Relaxed structures: Fe2B

In Fe2B, every Fe atom was replaced by Co or Ni. Each began in the structure of Fe2B, and the atoms and the lattice relaxed within its symmetry.

Ni2B (I4/mcm), relaxed in LDA (VASP):
{"group": "I4/mcm", "cell": {"a": 4.878, "c": 4.176}, "sites": [["B", "4a", 0, 0, 0.25], ["Ni", "8h", 0.1686, 0.3314, 0.5]]}

Ni2B (I4/mcm), held on the lattice of Fe2B, relaxed in LDA (VASP) (doubtful):
{"group": "I4/mcm", "cell": {"a": 4.944, "c": 4.043}, "sites": [["B", "4a", 0, 0, 0.25], ["Ni", "8h", 0.1662, 0.3338, 0.5]]}
